Computed properties of Li8NbO6 (R-3)

The starting structure is Materials Project mp-774697.

Method
The geometry is from PBE (VASP, 520 eV cutoff) under symmetry constraints. Values from the machine-learned potential PET-OMat-S follow a separate relaxation.

Computing times, on virtual CPUs of a shared server
Method | k-points | One run
PBE (VASP) | 8×8×8 | 3 min on 2 CPUs
r2SCAN (VASP) | 8×8×8 | 6.7 min on 2 CPUs
PET-OMat-S | n/a | under 1 s on 1 CPU
One run is the wall time to compute the 15-atom cell from scratch, at fixed geometry with those k-points, plus any analysis of its bands, orbitals and charges, which differs between methods.

The density of states is a broadened average over interpolated bands, and can be 20% or more from the value at the Fermi level itself. The orbitals' densities at the program's own Fermi level add up to more than the PBE density of states. Two such values in three are over 10% too low, and some by half.

Properties
Method | Formation energy (eV/atom) | Volume per atom (Å³) | Bulk modulus (GPa) | Density of states within 0.4 eV of E_F (states/eV per atom)
PBE | −2.030 | 8.84 | n/a | 0.31
PET-OMat-S | n/a | 8.90 | 99 | n/a

It has no band gap in PBE, and the states at the Fermi level are mainly Nb d.

Stability
At 0 K, PET-OMat-S finds no imaginary vibration in a supercell of 60 atoms.

Structure
The crystal is trigonal (R-3). Its primitive cell in fractional coordinates:
a, b, c = 5.449, 5.449, 6.04 Å; α, β, γ = 90°, 116.82°, 120°
Li 0.8681 0.7644 0.3594
Li 0.405 0.8963 0.6406
Li 0.7443 0.5087 0.6406
Li 0.315 0.6575 0.9725
Li 0.685 0.3425 0.0275
Li 0.2557 0.4913 0.3594
Li 0.595 0.1037 0.3594
Li 0.1319 0.2356 0.6406
O 0.1433 0.91 0.7585
O 0.1515 0.7667 0.2415
O 0.4748 0.3848 0.2415
O 0.5252 0.6152 0.7585
O 0.8485 0.2333 0.7585
O 0.8567 0.09 0.2415
Nb 0 0 0